Orthorhombic CaCdOS from first principles

CaCdOS was modelled from Mg2OS (Pmmn) by replacing Mg by Ca, then replacing 50% of the Ca by Cd in an ordered pattern.

Method
The geometry is from HSE06 (VASP, 520 eV cutoff) under symmetry constraints. Values from r2SCAN (VASP) and the machine-learned potential MACE-MPA-0 follow a separate relaxation.

Computing times, on virtual CPUs of a shared Intel Xeon server
Method | k-points | One run
HSE06 (VASP) | 4×4×2 | 11 min on 16 CPUs
r2SCAN (VASP) | 10×8×4 | 2 min on 6 CPUs
r2SCAN+D4 (VASP) | 10×8×4 | 9.1 min on 2 CPUs
MVS (VASP) | 10×8×4 | 3.6 min on 4 CPUs
DD-RSH-CAM (VASP) | 6×5×3 | 12 min on 16 CPUs
MACE-MPA-0 | n/a | under 1 s on 1 CPU
One run is the wall time to compute the 8-atom cell from scratch, at fixed geometry with those k-points, plus any analysis of its bands, orbitals and charges, which differs between methods. One run of DD-RSH-CAM (VASP) leaves out the run for its permittivity. Semilocal runs correct the energies, forces and stresses of HSE06 (VASP) for a coarse k-mesh, and a single run's time leaves them out.

A machine-learned potential finds that this structure, once disturbed, distorts and gains at least 6 meV per atom. The formation energy's elemental references include the S8 molecule. The HSE06 k-mesh is coarse, which can put its gap about 0.05 eV off.

Structure
data_CaCdOS
_symmetry_space_group_name_H-M 'Pmm2'
_symmetry_Int_Tables_number 25
_cell_length_a 3.827
_cell_length_b 4.493
_cell_length_c 8.536
_cell_angle_alpha 90
_cell_angle_beta 90
_cell_angle_gamma 90
loop_
_atom_site_label
_atom_site_fract_x
_atom_site_fract_y
_atom_site_fract_z
O1 0 0 0.4125
O2 0.5 0.5 0.5878
Cd1 0 0 0.1469
Ca1 0.5 0.5 0.8489
Ca2 0 0.5 0.4291
Cd2 0.5 0 0.5617
S1 0 0 0.842
S2 0.5 0.5 0.1711

Properties
Band gap (eV): HSE06 gives 1.53, r2SCAN gives 1.02
Formation energy (eV/atom): HSE06 gives −1.701, r2SCAN gives −1.860, MACE-MPA-0 gives −1.694
Volume per atom (Å³): HSE06 gives 18.35, r2SCAN gives 18.34, MACE-MPA-0 gives 18.61
Harmonic-mean electron mass (m_e): r2SCAN gives 0.169

In HSE06 the gap is indirect; the valence edge is mainly S p; the conduction edge is mainly Cd s. LDA in the program GPAW disagrees on the band gap, giving 0.26 eV. PBEsol in the program VASP disagrees on the band gap, giving 0.43 eV.

Stability
At 0 K, PBEsol in the program VASP finds it unstable, with imaginary vibration at the zone centre (down to 49i cm⁻¹).